Relaxed structures: Co2FeAl

Films of Co2FeAl with (110) faces were cut to different thicknesses. Each has the bulk's composition, and bare surfaces. The in-plane lattice was held at the bulk's, and all atoms relaxed.

The (110) surface of Co2FeAl (Fm-3m), 4.0 Å film, spin-polarized, relaxed in PBEsol (VASP):
8
Lattice="3.9765 0 0 0 5.6236 0 0 0 14.9882" pbc="T T F"
Al 1.988 2.812 6.329
Fe 1.988 0 6.591
Co 0 1.368 6.608
Co 0 4.256 6.608
Co 1.988 1.444 8.381
Fe 0 2.812 8.397
Co 1.988 4.18 8.381
Al 0 0 8.659

The (110) surface of Co2FeAl (Fm-3m), 6.0 Å film, spin-polarized, relaxed in PBEsol (VASP):
12
Lattice="3.9765 0 0 0 5.6236 0 0 0 16.9765" pbc="T T F"
Al 1.988 2.812 6.372
Fe 1.988 0 6.567
Co 0 1.402 6.575
Co 0 4.222 6.575
Al 0 0 8.488
Co 1.988 1.433 8.488
Fe 0 2.812 8.488
Co 1.988 4.191 8.488
Fe 1.988 0 10.41
Co 0 1.402 10.402
Co 0 4.222 10.402
Al 1.988 2.812 10.604

The (110) surface of Co2FeAl (Fm-3m), 8.0 Å film, spin-polarized, relaxed in PBEsol (VASP):
16
Lattice="3.9765 0 0 0 5.6236 0 0 0 18.9647" pbc="T T F"
Al 1.988 2.812 6.374
Fe 1.988 0 6.55
Co 0 1.397 6.597
Co 0 4.226 6.597
Al 0 0 8.533
Co 1.988 1.411 8.461
Fe 0 2.812 8.473
Co 1.988 4.213 8.461
Al 1.988 2.812 10.431
Fe 1.988 0 10.492
Co 0 1.401 10.504
Co 0 4.223 10.504
Co 1.988 1.415 12.368
Fe 0 2.812 12.415
Co 1.988 4.209 12.368
Al 0 0 12.591
